Rb6Tl3As2P (C2)

This crystal was built from Cs2TlAs (Amm2) by replacing Cs by Rb, then replacing 33.3% of the As by P in an ordered pattern.

Structure relaxed by r2SCAN in the program VASP. Also run on that structure: the hybrid HSE06 (VASP). Relaxed separately: PBEsol (VASP) and the machine-learned potential MACE-MPA-0+D3(BJ).

Computing times, on virtual CPUs of a shared Intel Xeon server
Method | k-points | One run
r2SCAN (VASP) | 4×3×3 | not given
r2SCAN (GPAW) | 4×3×3 | 11 min on 4 CPUs
PBEsol (VASP) | 4×3×3 | not given
SCAN (GPAW) | 4×3×3 | 15 min on 6 CPUs
HSE06 (VASP) | 2×2×2 | not given
MACE-MPA-0+D3(BJ) | n/a | under 1 s on 1 CPU
One run is the wall time to compute the 12-atom cell from scratch, at fixed geometry with those k-points, plus any analysis of its bands, orbitals and charges, which differs between methods.

Spin-orbit coupling is left out of the properties listed below, though the crystal holds Tl. The formation energy's elemental references include orthorhombic P.

Property | r2SCAN | HSE06 | PBEsol | MACE-MPA-0+D3(BJ)
Band gap (eV) | 0.46 | 0.70 | 0.28 | n/a
Formation energy (eV/atom) | −0.379 | n/a | −0.244 | −0.243
Volume per atom (Å³) | 39.39 | n/a | 38.19 | 37.38
Bulk modulus (GPa) | 16 | n/a | 16 | n/a
Harmonic-mean hole mass (m_e) | 0.77 | n/a | n/a | n/a
Shear modulus (GPa) | 7 | n/a | 7 | n/a

In r2SCAN the gap is indirect; the conduction edge is mainly Tl p.

At 0 K, PBEsol finds no imaginary vibration at the zone centre, though MACE-MPA-0+D3(BJ) finds almost no stiffness against one strain.

data_Rb6Tl3As2P
_symmetry_space_group_name_H-M 'C2'
_symmetry_Int_Tables_number 5
_cell_length_a 10.296
_cell_length_b 13.262
_cell_length_c 6.975
_cell_angle_alpha 90
_cell_angle_beta 96.94
_cell_angle_gamma 90
loop_
_atom_site_label
_atom_site_fract_x
_atom_site_fract_y
_atom_site_fract_z
P1 0 0.5948 0.5
As1 0.3315 0.5935 0.1666
Rb1 0.1679 0.1664 0.3355
Rb2 0 0.6648 0
Rb3 0 0.867 0.5
Rb4 0.3317 0.8684 0.1574
Tl1 0.1607 0.4674 0.3427
Tl2 0 0.965 0